Computed properties of Lu2AuAlSe5 (P3m1)

This crystal was built from Y2AuAlTe5 (P3m1; itself made from Ge2Sb2Te5 by substitution) by replacing Te by Se, then replacing Y by Lu.

rev-vdW-DF2: plane-wave DFT (VASP), gave the structure

Computing times, on virtual CPUs of a shared server
Method | k-points | One run
rev-vdW-DF2 (VASP) | 10×10×2 | 2.6 min on 8 CPUs
LAK (VASP) | 10×10×2 | 8.5 min on 2 CPUs
One run is the wall time to compute the 9-atom cell from scratch, at fixed geometry with those k-points, plus any analysis of its bands, orbitals and charges, which differs between methods.

A machine-learned potential finds that this structure, once disturbed, distorts and gains at least 40 meV per atom. The density of states is a broadened average over interpolated bands, and can be 20% or more from the value at the Fermi level itself.

The crystal is trigonal (P3m1). Its primitive cell in extended XYZ format, in Å:
9
Lattice="1.9818 0 3.4326 -3.9636 0 0 0 -15.7047 0" pbc="T T T"
Al -1.982 -14.296 1.144
Lu 0 -10.764 0
Lu 0 -4.862 0
Se 0 -15.556 0
Se 0 -12.677 2.288
Se -1.982 -3.068 1.144
Se -1.982 -9.38 1.144
Se 0 -6.295 2.288
Au 0 -1.627 2.288

Formation energy (eV/atom): rev-vdW-DF2 gives −1.078
Volume per atom (Å³): rev-vdW-DF2 gives 23.74
Density of states at E_F (states/eV per atom): rev-vdW-DF2 gives 0.16

It has no band gap in rev-vdW-DF2, and the states at the Fermi level are mainly Se p and Au d.